Crystal record: Na3Ba2VO6 (Fddd)

The starting structure is that of Na3Ca2TaO6 (Fddd), with Ta replaced by V, and Ca replaced by Ba.

Method
VASP relaxed the atoms and the lattice in PBE+U, with PBE PAW potentials (O, Na_pv, V_pv, Ba_sv_GW), a 520 eV cutoff, Gaussian smearing of 0.05 eV, U = 3.25 eV on V d and 4×4×4 k-points along the computed cell's own vectors. r2SCAN was run once at that geometry, with no U, from the same starting spins. The spins are collinear and spin–orbit coupling is left out, so no moment has an orbital part. An atom's moment is the part within a sphere round it, so the atoms' moments needn't add up to the cell's.

Computing times, on virtual CPUs of a shared server
Method | k-points | Work | Runs | Total CPU time
PBE+U (VASP) | 4×4×4 | 1 cell of 24 atoms, relaxed | 3 | 2.9 h
r2SCAN (VASP) | 4×4×4 | 1 cell of 24 atoms, fixed geometry | 1 | 1.8 h
A total includes any relaxation, mostly from another method's geometry, and further runs for band edges, spin states, other properties or references, whose cells and meshes can differ.

The PBE+U formation energy is against the pure elements, each relaxed by the same method but with no U on V. It includes the fitted corrections of Wang et al. (2021) that the Materials Project uses: −0.687 eV for each O and −1.700 eV for each V. In a test on known compounds, such values lay typically 0.05 eV per atom from measured enthalpies, and over 0.18 in one case of ten. It doesn't show whether the crystal is stable against other compounds.

Structure
The crystal is orthorhombic (Fddd). Its 24-atom cell in extended XYZ format, in Å:
24
Lattice="3.4702 4.9011 0 -3.4702 4.9011 0 3.4702 0 11.1022" pbc="T T T"
O 0 2.926 0
O 0 6.876 0
O 1.735 9.326 5.551
O 1.735 5.377 5.551
O 4.857 5.002 9.729
O 1.386 4.8 1.373
O -1.386 5.002 1.373
O 2.084 4.8 9.729
O 3.121 7.452 6.924
O 0.349 7.452 4.178
O -0.349 2.35 4.178
O 3.819 2.35 6.924
Na 0 0 0
Na 1.735 2.451 1.459
Na 0 4.901 7.011
Na 3.47 4.901 4.092
Na 1.735 2.451 5.551
Na 1.735 2.451 9.643
V 1.735 7.352 5.551
V 0 4.901 0
Ba 1.735 7.352 1.847
Ba 1.735 7.352 9.255
Ba 0 4.901 3.704
Ba 3.47 4.901 7.398

Spin moments in μB, in the same order of atoms:
PBE+U: 0.00 0.00 0.00 0.00 0.00 0.00 0.00 0.00 0.00 0.00 0.00 0.00 0.00 0.00 0.00 0.00 0.00 0.00 0.00 0.00 0.00 0.00 0.00 0.00
r2SCAN: 0.00 0.00 0.00 0.00 0.00 0.00 0.00 0.00 0.00 0.00 0.00 0.00 0.00 0.00 0.00 0.00 0.00 0.00 0.00 0.00 0.00 0.00 0.00 0.00

Results
Property | Method and value
Net spin moment of the 24-atom cell | PBE+U gives 0.00 μB, r2SCAN gives 0.00 μB
Formation energy | PBE+U gives −2.337 eV/atom
Volume | PBE+U gives 15.74 Å³ per atom

In PBE+U the state given has no atom with a moment of 0.1 μB or more, and a gap at the computed k-points. Its spins started with sizes of 3 μB on V. The crystal was first relaxed from a start with parallel spins, and one other pattern of signs was then tried at that geometry. That ended with much the same moments as the first. An order that wasn't tried may lie lower. The relaxation kept the symmetry of the atoms and their starting spins. Any distortions of under 0.02 Å were then averaged out.